AuGaNI (R3m)

AuGaNI was built from AuGaNCl (R3m; itself made from MgO by substitution) by replacing Cl by I.

Method
We optimised the atoms and lattice with plane-wave r2SCAN in VASP, keeping the symmetry. For comparison we relaxed it with PBEsol (Quantum ESPRESSO) and the machine-learned potential PET-OMAD-S.

Computing times, on virtual CPUs of a shared Intel Xeon server
Method | k-points | One run
r2SCAN (VASP) | 12×12×12 | not given
PBEsol (Quantum ESPRESSO) | 12×12×12 | 1.8 min on 6 CPUs
rSCAN (VASP) | 12×12×12 | not given
PET-OMAD-S | n/a | under 1 s on 1 CPU
One run is the wall time to compute the 4-atom cell from scratch, at fixed geometry with those k-points, plus any analysis of its bands, orbitals and charges, which differs between methods.

The cell's proportions changed by 43% as it relaxed. A machine-learned potential finds that this structure, once disturbed, distorts and gains at least 46 meV per atom. The formation energy's elemental references include the I2 molecule. The Fermi velocity is from interpolated bands, which at times puts it 10 to 20% too low. The density of states is a broadened average over interpolated bands, and can be 20% or more from the value at the Fermi level itself.

Structure
The crystal is trigonal (R3m). Its primitive cell in POSCAR format:
AuGaNI
1.0
-3.1666 0 0
1.5833 -2.7424 0
1.5833 0.9141 10.182
N I Ga Au
1 1 1 1
Direct
0.5727 0.2863 0.859
0.4826 0.7413 0.2238
0.8995 0.9497 0.8492
0.0453 0.5226 0.568

Properties
Method | Formation energy (eV/atom) | Volume per atom (Å³) | Density of states at E_F (states/eV per atom) | Mean Fermi velocity (10⁵ m/s)
r2SCAN | 0.183 | 22.11 | 0.29 | 6.9
PBEsol | 0.180 | 20.57 | 0.34 | 6.1
PET-OMAD-S | 0.190 | 20.60 | n/a | n/a

It has no band gap in r2SCAN. With 17×17×17 k-points in place of 12×12×12, r2SCAN gives a mean Fermi velocity of 7.5 × 10⁵ m/s. Local-orbital vdW-DF in the program SIESTA disagrees on the volume per atom, giving 23.89 Å³.

Stability
At 0 K, PET-OMAD-S finds a vibration that is very soft or unstable. In r2SCAN it is unstable against its elements.